Relaxed structures: Na3AsSe3

In Na3AsSe3, one Se atom in 12 was replaced by S or I. All runs used one cell of 28 atoms, in which the atoms and the lattice relaxed.

S substituting for Se in Na3AsSe3 (P213), 1 in 12, relaxed in PBEsol (GPAW):
28
Lattice="-8.8105 -0.0036 -0.0134 -0.0035 -8.8038 -0.0026 0.0133 0.0026 8.7542" pbc="T T T"
As -0.269 -0.258 0.304
Na -8.098 -3.655 0.69
Se -8.796 -6.772 0.994
Na -5.943 -7.228 1.526
Na -2.769 -6.016 1.605
Se -5.393 -4.38 1.976
Se -3.391 -8.799 2.356
Na -6.037 -1.626 2.743
Na -2.831 -2.849 2.756
Se -0.011 -2.386 3.369
Na -0.735 -8.072 3.67
As -8.536 -4.676 4.084
Se -6.411 -7.808 4.357
Se -2.012 -5.397 4.38
As -4.121 -8.534 4.65
Na -5.136 -5.121 5.072
Se -4.404 -2.017 5.375
Na -7.259 -1.556 5.91
Na -1.652 -2.803 6.056
Se -7.816 -4.399 6.377
Se -1.011 -0.016 6.774
Na -7.159 -7.167 7.121
Na -1.549 -5.956 7.222
Se -4.383 -6.405 7.735
Na -3.641 -0.803 8.069
As -4.609 -4.102 8.447
S -2.444 -3.483 8.737
Se -6.782 -0.982 8.737

I substituting for Se in Na3AsSe3 (P213), 1 in 12, spin-polarized, relaxed in PBEsol (GPAW):
28
Lattice="-8.9118 -0.0904 0.0335 -0.0909 -8.8589 0.0002 -0.0336 0 8.8886" pbc="T T T"
I -2.137 -3.343 0.018
Se -6.878 -1.073 0.05
As -0.268 -0.252 0.284
Na -8.161 -3.743 0.898
Se -0.082 -6.812 0.984
Na -6.15 -7.347 1.64
Na -2.903 -6.109 1.626
Se -5.433 -4.493 2.12
Se -3.561 -8.891 2.439
Na -6.133 -1.701 2.84
Na -2.895 -2.864 2.96
Se -8.914 -2.449 3.525
Na -0.849 -8.1 3.675
As -8.669 -4.781 4.147
Se -2.063 -5.403 4.415
Se -6.604 -7.961 4.475
As -4.301 -8.642 4.729
Na -5.251 -5.3 5.183
Se -4.451 -2.077 5.459
Na -1.603 -2.724 5.988
Na -7.332 -1.678 6.076
Se -7.895 -4.556 6.441
Se -1.129 -8.837 6.881
Na -7.355 -7.317 7.274
Na -1.642 -6.015 7.258
Se -4.56 -6.516 7.914
Na -3.86 -0.735 8.116
As -5.49 -4.43 8.61
